Crystal record: ReMo3SSe7 (P3m1)

ReMo3SSe7 was modelled from WMo3SSe7 (P3m1; itself made from MoSe2 by substitution) by replacing W by Re.

GPAW relaxed the cell in PBE+D3(BJ), with GPAW's PBE PAW data sets, plane waves to 500 eV, Gaussian smearing of 0.1 eV, D3(BJ) dispersion.

Computing times, on virtual CPUs of a shared server
Method | k-points | One run
PBE+D3(BJ) (GPAW) | 12×12×2 | 2.9 min on 8 CPUs
One run is the wall time to compute the 12-atom cell from scratch, at fixed geometry with those k-points, plus any analysis of its bands, orbitals and charges, which differs between methods.

A machine-learned potential finds that this structure, once disturbed, distorts and gains at least 15 meV per atom. The density of states is a broadened average over interpolated bands, and can be 20% or more from the value at the Fermi level itself. The formation energy's elemental references include the S8 molecule.

Property | PBE+D3(BJ)
Formation energy (eV/atom) | −0.574
Volume per atom (Å³) | 19.17
Density of states within 0.4 eV of E_F (states/eV per atom) | 0.27

It has no band gap in PBE+D3(BJ), and the states at the Fermi level are mainly Re d.

The crystal is trigonal (P3m1). Its primitive cell in fractional coordinates:
a, b, c = 3.248, 3.248, 25.169 Å; α, β, γ = 90°, 90°, 120°
S 0 0 0.1896
Se 0.6667 0.3333 0.4403
Se 0.6667 0.3333 0.3064
Se 0 0 0.0618
Se 0.6667 0.3333 0.9424
Se 0 0 0.6916
Se 0.6667 0.3333 0.8084
Se 0 0 0.5573
Mo 0 0 0.3733
Mo 0.6667 0.3333 0.1293
Mo 0 0 0.8755
Re 0.6667 0.3333 0.6243